Crystal record: V2TiReS8 (Pm)

This crystal was derived from V2TiMoS8 (Pmm2; itself made from MoS2 by substitution) by replacing Mo by Re, then rearranging the V and Re atoms into a pattern of space group Pm.

r2SCAN+D3(BJ): meta-GGA DFT (our DFT code), gave the structure
rVV10: plane-wave DFT (our DFT code), relaxed for itself
BEEF-vdW: plane-wave DFT (VASP), at the r2SCAN+D3(BJ) geometry

Computing times, on virtual CPUs of a shared AMD EPYC server
Method | k-points | One run
r2SCAN+D3(BJ) (our DFT code) | 6×6×3 | 2.5 min on 2 CPUs
r2SCAN+D3(BJ) (VASP) | 6×6×3 | not given
rVV10 (our DFT code) | 6×6×3 | 1.8 min on 2 CPUs
BEEF-vdW (VASP) | 6×6×3 | not given
r2SCAN (our DFT code) | 6×6×3 | 91 s on 2 CPUs
HSE06+D3(BJ) (our DFT code) | 6×6×3 | 2.4 min on 12 CPUs
PBEsol+DMFT (w2dynamics) | 6×6×4 | not given
One run is the wall time to compute the 24-atom cell from scratch, at fixed geometry with those k-points, plus any analysis of its bands, orbitals and charges, which differs between methods. DMFT's k-points and times are for primitive cells, which can have fewer atoms, and one run covers its bands and all the iterations of its loop.

The formation energy's elemental references include the S8 molecule. BEEF-vdW is a GGA with nonlocal correlation for dispersion forces, fitted with surface chemistry in mind. The density of states is a broadened average over interpolated bands, and can be 20% or more from the value at the Fermi level itself. In r2SCAN+D3(BJ) another ordering, of space group Pmm2, lies 12 meV/atom lower. A review of the runs doubts the formation energy from r2SCAN+D3(BJ) (our DFT code), r2SCAN (our DFT code) and HSE06+D3(BJ) (our DFT code), as a missing or small moment may come from starting with too little spin, or none.

Property | Method and value
Formation energy (eV/atom) | r2SCAN+D3(BJ) gives −1.096, rVV10 gives −0.990
Volume per atom (Å³) | r2SCAN+D3(BJ) gives 17.56, rVV10 gives 18.19
Density of states within 0.4 eV of E_F (states/eV per atom) | r2SCAN+D3(BJ) gives 0.46, rVV10 gives 0.55, BEEF-vdW gives 0.52

It has no band gap in r2SCAN+D3(BJ), and the states at the Fermi level are mainly V d and S p. Dynamical mean-field theory (PBEsol+DMFT in w2dynamics; U = 3.7 eV and J = 0.57 eV on Ti d; U = 4.9 eV and J = 0.64 eV on V d; a static U of 3 eV on S p) describes the paramagnet at 600 K. Such results depend on U and J, and some true Mott insulators stay metals. The paramagnet is a Fermi liquid. It has a mass enhancement of 1.2 and no large unscreened d moment.

The crystal is monoclinic, Pm (No. 6), with a = 6.344 Å, b = 12.061 Å, c = 6.356 Å, β = 119.9°. Its sites are S 2c (0.167, 0.1241, 0.334), 2c (0.665, 0.1215, 0.329), 2c (0.333, 0.3706, 0.166), 2c (0.829, 0.3737, 0.158), 2c (0.665, 0.1215, 0.836), 2c (0.172, 0.1214, 0.837), 2c (0.337, 0.3765, 0.673), 2c (0.835, 0.3764, 0.673); Ti 1b (0.162, 1/2, 0.321), 1b (0.659, 1/2, 0.321); V 1b (0.667, 1/2, 0.835), 1a (0.329, 0, 0.657), 1a (0.329, 0, 0.173), 1a (0.844, 0, 0.172); Re 1b (0.170, 1/2, 0.840), 1a (0.834, 0, 0.667).